Relaxed structures: Sc2In2AlN5

One point defect at a time was put into Sc2In2AlN5: N vacancy (site 1 of 5); Sc vacancy (site 2 of 2); Sc-on-In antisite (site 2 of 2). The perfect cell has 30 atoms. Its lattice was held, and the atoms relaxed.

Sc2In2AlN5 (Imm2), relaxed in PBEsol (VASP):
{"group": "Imm2", "cell": {"a": 3.15, "b": 4.535, "c": 15.754}, "sites": [["Al", "2a", 0, 0, 0.0004], ["In", "2a", 0, 0, 0.1959], ["In", "2a", 0, 0, 0.4032], ["N", "2b", 0, 0.5, 0.0045], ["N", "2b", 0, 0.5, 0.2019], ["N", "2b", 0, 0.5, 0.4087], ["N", "2b", 0, 0.5, 0.586], ["N", "2b", 0, 0.5, 0.7994], ["Sc", "2a", 0, 0, 0.5971], ["Sc", "2a", 0, 0, 0.8029]]}

A neutral N vacancy (site 1 of 5) in Sc2In2AlN5 (Imm2), 30-atom cell, relaxed in PBEsol (VASP):
29
Lattice="3.1495 4.5348 0 -6.2991 4.5348 0 -1.5748 -2.2674 7.8772" pbc="T T T"
N -4.73 4.526 1.433
N -1.569 4.544 1.433
In -1.491 2.283 1.538
In 1.491 2.252 1.538
N 1.575 4.535 1.51
In -1.575 6.802 1.51
Sc -6.315 4.431 3.106
Sc -3.15 4.535 3.107
Sc 0.016 4.639 3.106
N -3.14 2.268 3.162
N -3.159 6.802 3.162
N -1.575 0 4.659
N -4.719 4.534 4.679
N -1.58 4.536 4.679
In -4.724 2.267 4.814
In -1.475 2.279 4.763
In 1.475 2.255 4.763
Sc -3.145 0.007 6.347
Sc -0.005 -0.007 6.347
Sc -3.15 4.535 6.338
N -6.311 2.258 6.503
N -3.137 2.277 6.503
N 0 2.267 6.64
N -1.575 0 7.73
N -4.709 0.016 7.826
N -4.739 4.519 7.826
Al -4.724 2.267 7.874
Al -1.576 2.296 7.865
Al -4.724 6.773 7.865

A neutral Sc vacancy (site 2 of 2) in Sc2In2AlN5 (Imm2), 30-atom cell, spin-polarized, relaxed in PBEsol (VASP):
29
Lattice="3.1495 4.5348 0 -6.2991 4.5348 0 -1.5748 -2.2674 7.8772" pbc="T T T"
N 0.054 2.162 0.009
N -3.203 2.372 0.009
N -4.724 4.535 1.406
N -1.555 4.527 1.423
N 1.555 4.543 1.423
In -1.575 2.267 1.462
In -4.706 6.82 1.533
In -1.593 6.784 1.533
Sc -6.286 4.543 3.09
Sc -3.162 4.527 3.09
N -3.15 6.802 3.128
N -3.141 2.253 3.173
N -0.008 2.281 3.173
Sc 0 4.535 3.222
N -1.464 -0.003 4.591
N -1.685 4.538 4.591
N -4.724 4.535 4.675
In -4.663 2.215 4.847
In 1.513 2.319 4.847
In -1.575 2.267 4.881
Sc -0.056 -0.033 6.303
Sc -3.094 4.568 6.303
N -6.299 2.267 6.496
N -0.023 2.118 6.562
N -3.127 2.417 6.562
N -4.724 4.535 7.791
Al -1.634 -2.172 7.853
Al -4.665 2.172 7.853
Al -1.575 2.267 7.859

A neutral Sc-on-In antisite (site 2 of 2) in Sc2In2AlN5 (Imm2), 30-atom cell, relaxed in PBEsol (VASP):
30
Lattice="3.1495 4.5348 0 -6.2991 4.5348 0 -1.5748 -2.2674 7.8772" pbc="T T T"
N -4.73 4.533 1.427
N 1.581 4.537 1.427
In -1.569 2.272 1.537
In 1.575 2.267 1.531
N -1.575 4.535 1.451
In -1.581 6.797 1.537
Sc 0 0 3.106
Sc -3.144 4.539 3.117
Sc -0.006 4.531 3.117
N -3.15 2.267 3.174
N 0.025 2.26 3.193
N -3.175 6.81 3.193
N -1.578 -0.079 4.698
N -1.575 4.535 4.697
N -4.721 4.613 4.698
In -1.562 2.243 4.796
In -4.737 2.292 4.796
Sc 1.575 2.267 4.751
Sc -3.157 0 6.348
Sc -3.142 4.535 6.348
Sc 0 0 6.351
N -6.322 2.27 6.485
N -3.15 2.267 6.513
N 0.023 2.265 6.485
N -1.574 0.03 7.811
Al 1.575 2.267 7.848
N -4.725 4.505 7.811
N -1.575 4.535 7.811
Al -4.741 2.275 7.867
Al -1.558 2.26 7.867
